Relaxed structures: WV2O6

In WV2O6, one W atom in 4 was replaced by Cu, Sn or Au. All runs used one cell of 36 atoms, in which the atoms and the lattice relaxed.

Cu substituting for W in WV2O6 (P42/mnm), 1 in 4, spin-polarized, relaxed in r2SCAN:
36
Lattice="-4.6133 4.6053 0.0423 -4.6002 -4.5922 -0.0147 4.5804 0.0475 8.8369" pbc="T T T"
O -1.401 -1.385 0.031
O -3.212 1.387 0.02
V -2.239 -2.237 1.328
O -3.706 -0.929 1.412
O -5.515 0.898 1.426
V -2.451 2.454 1.503
O -3.686 3.699 1.613
O -0.998 1.035 1.692
V -0.117 0.155 2.818
O -3.188 -3.169 2.958
O -1.395 -1.36 2.978
O -6.018 -1.326 3.045
V -4.567 -0.02 2.991
O -3.256 1.416 3.052
W -2.242 -2.342 4.383
O 0.902 -0.884 4.374
O -0.945 0.975 4.404
O -3.677 -0.926 4.451
O -5.535 0.944 4.475
W -2.397 2.41 4.465
O -1.371 -1.363 5.805
O 1.393 1.381 5.812
V -0.069 0.086 5.855
O -3.235 1.42 5.872
O -1.444 3.226 5.891
V -4.513 -0.098 6.023
O -0.944 -3.642 7.241
O -3.637 -0.973 7.156
V -2.173 -2.403 7.346
O 0.876 -0.836 7.418
O -0.931 0.991 7.438
V -2.4 2.3 7.523
O -1.421 -1.329 8.824
W -0.029 0.056 8.843
O -3.235 1.445 8.819
Cu -4.627 0.051 8.855

Sn substituting for W in WV2O6 (P42/mnm), 1 in 4, spin-polarized, relaxed in r2SCAN:
{"group": "Immm", "cell": {"a": 6.467, "b": 6.518, "c": 17.953}, "sites": [["O", "4g", 0, 0.3123, 0], ["O", "4h", 0, 0.3001, 0.5], ["O", "8l", 0, 0.3009, 0.3291], ["O", "8l", 0, 0.3018, 0.1706], ["O", "8m", 0.1987, 0, 0.4199], ["O", "8m", 0.2018, 0, 0.2506], ["O", "8m", 0.2065, 0, 0.0887], ["Sn", "2a", 0, 0, 0], ["V", "4i", 0, 0, 0.1666], ["V", "4i", 0, 0, 0.3337], ["V", "4j", 0, 0.5, 0.0827], ["V", "4j", 0, 0.5, 0.4166], ["W", "2c", 0, 0, 0.5], ["W", "4j", 0, 0.5, 0.2503]]}

Sn substituting for W in WV2O6 (P42/mnm), 1 in 4, spin-polarized, relaxed in PBEsol:
{"group": "Immm", "cell": {"a": 6.505, "b": 6.544, "c": 17.492}, "sites": [["O", "4g", 0, 0.3136, 0], ["O", "4h", 0, 0.2991, 0.5], ["O", "8l", 0, 0.296, 0.3305], ["O", "8l", 0, 0.2991, 0.1686], ["O", "8m", 0.2005, 0, 0.4177], ["O", "8m", 0.2022, 0, 0.2518], ["O", "8m", 0.2062, 0, 0.0906], ["Sn", "2a", 0, 0, 0], ["V", "4i", 0, 0, 0.1686], ["V", "4i", 0, 0, 0.3339], ["V", "4j", 0, 0.5, 0.0844], ["V", "4j", 0, 0.5, 0.4156], ["W", "2c", 0, 0, 0.5], ["W", "4j", 0, 0.5, 0.251]]}

Sn substituting for W in WV2O6 (P42/mnm), 1 in 4, spin-polarized, relaxed in HSE06:
{"group": "Immm", "cell": {"a": 6.459, "b": 6.513, "c": 18.084}, "sites": [["O", "4g", 0, 0.3058, 0], ["O", "4h", 0, 0.3007, 0.5], ["O", "8l", 0, 0.3017, 0.1724], ["O", "8l", 0, 0.307, 0.3304], ["O", "8m", 0.1936, 0, 0.4214], ["O", "8m", 0.2053, 0, 0.2506], ["O", "8m", 0.2143, 0, 0.0867], ["Sn", "2a", 0, 0, 0], ["V", "4i", 0, 0, 0.1677], ["V", "4i", 0, 0, 0.3336], ["V", "4j", 0, 0.5, 0.0817], ["V", "4j", 0, 0.5, 0.4154], ["W", "2c", 0, 0, 0.5], ["W", "4j", 0, 0.5, 0.2477]]}

Au substituting for W in WV2O6 (P42/mnm), 1 in 4, spin-polarized, relaxed in r2SCAN:
{"group": "C2/m", "cell": {"a": 18.963, "b": 6.537, "c": 6.537, "beta": 109.34}, "sites": [["Au", "2b", 0, 0.5, 0], ["O", "4g", 0, 0.1865, 0], ["O", "4h", 0, 0.3035, 0.5], ["O", "4i", 0.0792, 0, 0.7722], ["O", "4i", 0.0799, 0, 0.3811], ["O", "4i", 0.0974, 0.5, 0.8858], ["O", "4i", 0.1049, 0.5, 0.3343], ["O", "4i", 0.2491, 0, 0.5428], ["O", "4i", 0.2494, 0.5, 0.0514], ["O", "8j", 0.1678, 0.1936, 0.1665], ["O", "8j", 0.1743, 0.2972, 0.6801], ["V", "4i", 0.0774, 0, 0.0759], ["V", "4i", 0.0855, 0.5, 0.6067], ["V", "4i", 0.1642, 0.5, 0.1863], ["V", "4i", 0.168, 0, 0.6602], ["W", "2c", 0, 0, 0.5], ["W", "4i", 0.249, 0, 0.2355]]}

Au substituting for W in WV2O6 (P42/mnm), 1 in 4, spin-polarized, relaxed in PBEsol:
{"group": "C2/m", "cell": {"a": 18.621, "b": 6.547, "c": 6.513, "beta": 109.78}, "sites": [["Au", "2b", 0, 0.5, 0], ["O", "4g", 0, 0.1876, 0], ["O", "4h", 0, 0.3008, 0.5], ["O", "4i", 0.0815, 0, 0.7817], ["O", "4i", 0.0829, 0, 0.3807], ["O", "4i", 0.0982, 0.5, 0.8858], ["O", "4i", 0.1041, 0.5, 0.3371], ["O", "4i", 0.2487, 0, 0.5469], ["O", "4i", 0.2492, 0, 0.9454], ["O", "8j", 0.1668, 0.1949, 0.1672], ["O", "8j", 0.1731, 0.2923, 0.6789], ["V", "4i", 0.0779, 0, 0.077], ["V", "4i", 0.0859, 0.5, 0.5959], ["V", "4i", 0.164, 0.5, 0.1759], ["V", "4i", 0.1656, 0, 0.6621], ["W", "2c", 0, 0, 0.5], ["W", "4i", 0.25, 0, 0.2423]]}
